Relaxed structures: MoCrSe6

Hydrostatic pressure was applied to MoCrSe6. The atoms and the lattice relaxed at each pressure.

MoCrSe6 (Pm), unstable to distortion according to a learned potential, relaxed in rVV10:
{"group": "Pm", "cell": {"a": 6.009, "b": 7.176, "c": 6.179, "beta": 119.05}, "sites": [["Cr", "1a", 0.7731, 0, 0.9074], ["Mo", "1b", 0.2176, 0.5, 0.1212], ["Se", "1a", 0.3872, 0, 0.5979], ["Se", "1a", 0.7567, 0, 0.2465], ["Se", "1b", 0.2672, 0.5, 0.5114], ["Se", "1b", 0.6187, 0.5, 0.1651], ["Se", "2c", 0.9897, 0.244, 0.8413]]}

MoCrSe6 (Pm), at 1.5 GPa, relaxed in rVV10:
{"group": "Pm", "cell": {"a": 5.788, "b": 7.021, "c": 6.025, "beta": 118.53}, "sites": [["Cr", "1a", 0.8577, 0, 0.0956], ["Mo", "1b", 0.1005, 0.5, 0.8727], ["Se", "1a", 0.4866, 0, 0.7555], ["Se", "1a", 0.7804, 0, 0.415], ["Se", "1b", 0.4732, 0.5, 0.8303], ["Se", "1b", 0.758, 0.5, 0.4695], ["Se", "2c", 0.1558, 0.2438, 0.1647]]}

MoCrSe6 (Pm), at 3 GPa, relaxed in rVV10:
{"group": "Pm", "cell": {"a": 5.654, "b": 6.898, "c": 5.908, "beta": 117.94}, "sites": [["Cr", "1a", 0.8532, 0, 0.0982], ["Mo", "1b", 0.1022, 0.5, 0.8675], ["Se", "1a", 0.4715, 0, 0.759], ["Se", "1a", 0.7758, 0, 0.4255], ["Se", "1b", 0.4835, 0.5, 0.823], ["Se", "1b", 0.7601, 0.5, 0.4555], ["Se", "2c", 0.1608, 0.2439, 0.1696]]}

MoCrSe6 (Pm), at 4.5 GPa, relaxed in rVV10:
{"group": "Pm", "cell": {"a": 5.551, "b": 6.796, "c": 5.82, "beta": 117.42}, "sites": [["Cr", "1a", 0.8498, 0, 0.0999], ["Mo", "1b", 0.103, 0.5, 0.8633], ["Se", "1a", 0.4597, 0, 0.7621], ["Se", "1a", 0.7728, 0, 0.4335], ["Se", "1b", 0.4908, 0.5, 0.8167], ["Se", "1b", 0.7625, 0.5, 0.4446], ["Se", "2c", 0.1647, 0.2443, 0.174]]}
